Tetragonal YMnAu2Sn from first principles

The starting structure is that of Y2Au2Sn (P42/mnm), with the Y on one of its sites replaced by Mn.

VASP relaxed the atoms and the lattice in PBE, with PBE PAW potentials (Mn_pv, Y_sv, Sn_d, Au), a 520 eV cutoff, Gaussian smearing of 0.1 eV and 4×4×4 k-points along the computed cell's own vectors. The spins are collinear and spin–orbit coupling is left out, so no moment has an orbital part. An atom's moment is the part within a sphere round it, so the atoms' moments needn't add up to the cell's. In a test, such moments on V to Ni lay typically 0.2 to 0.4 μB from measured ordered moments. In a test, a search of spin orders like the one below ended with antiparallel spins for three in four known antiferromagnets, and with parallel ones for seven in eight ferromagnets.

Computing times, on virtual CPUs of a shared server
Method | k-points | Work | Runs | Total CPU time
PBE (VASP) | 4×4×4 | 1 cell of 20 atoms, relaxed | 5 | 6.5 h
A total includes any relaxation, mostly from another method's geometry, and further runs for band edges, spin states, other properties or references, whose cells and meshes can differ.

The PBE formation energy is against the pure elements, each relaxed by the same method, and has no fitted corrections. In a test on known compounds, such values lay typically 0.05 eV per atom from measured enthalpies, and over 0.18 in one case of ten. It doesn't show whether the crystal is stable against other compounds.

The crystal is tetragonal (P42/mnm). Its 20-atom cell in extended XYZ format, in Å:
20
Lattice="7.7785 0 0 0 7.7785 0 0 0 7.0568" pbc="T T T"
Mn 5.342 5.342 3.528
Mn 2.436 2.436 3.528
Mn 1.453 6.325 0
Mn 6.325 1.453 0
Y 6.583 1.196 3.528
Y 1.196 6.583 3.528
Y 2.693 2.693 0
Y 5.085 5.085 0
Sn 3.889 0 1.764
Sn 0 3.889 5.293
Sn 3.889 0 5.293
Sn 0 3.889 1.764
Au 4.877 2.901 2.019
Au 2.901 4.877 2.019
Au 0.988 0.988 5.548
Au 6.79 6.79 5.548
Au 2.901 4.877 5.038
Au 4.877 2.901 5.038
Au 6.79 6.79 1.509
Au 0.988 0.988 1.509

Spin moments in μB, in the same order of atoms:
PBE: 4.01 4.01 4.01 4.01 −0.06 −0.06 −0.06 −0.06 −0.03 −0.03 −0.03 −0.03 0.01 0.01 0.01 0.01 0.01 0.01 0.01 0.01

Property | Method and value
Net spin moment of the 20-atom cell | PBE gives 16.19 μB
Formation energy | PBE gives −0.355 eV/atom
Volume | PBE gives 21.35 Å³ per atom

In PBE the state given has parallel spins, and no gap or one of under 0.1 eV. Its spins started with sizes of 4 μB on Mn. The crystal was first relaxed from a start with parallel spins, and two other patterns of signs were then tried at that geometry. The first state is the one given. The nearest other had antiparallel spins that cancel, and lay within 1 meV per atom of Mn of it, above or below. So small a difference leaves the true order open. The relaxation kept the symmetry of the atoms and their starting spins. Any distortions of under 0.02 Å were then averaged out.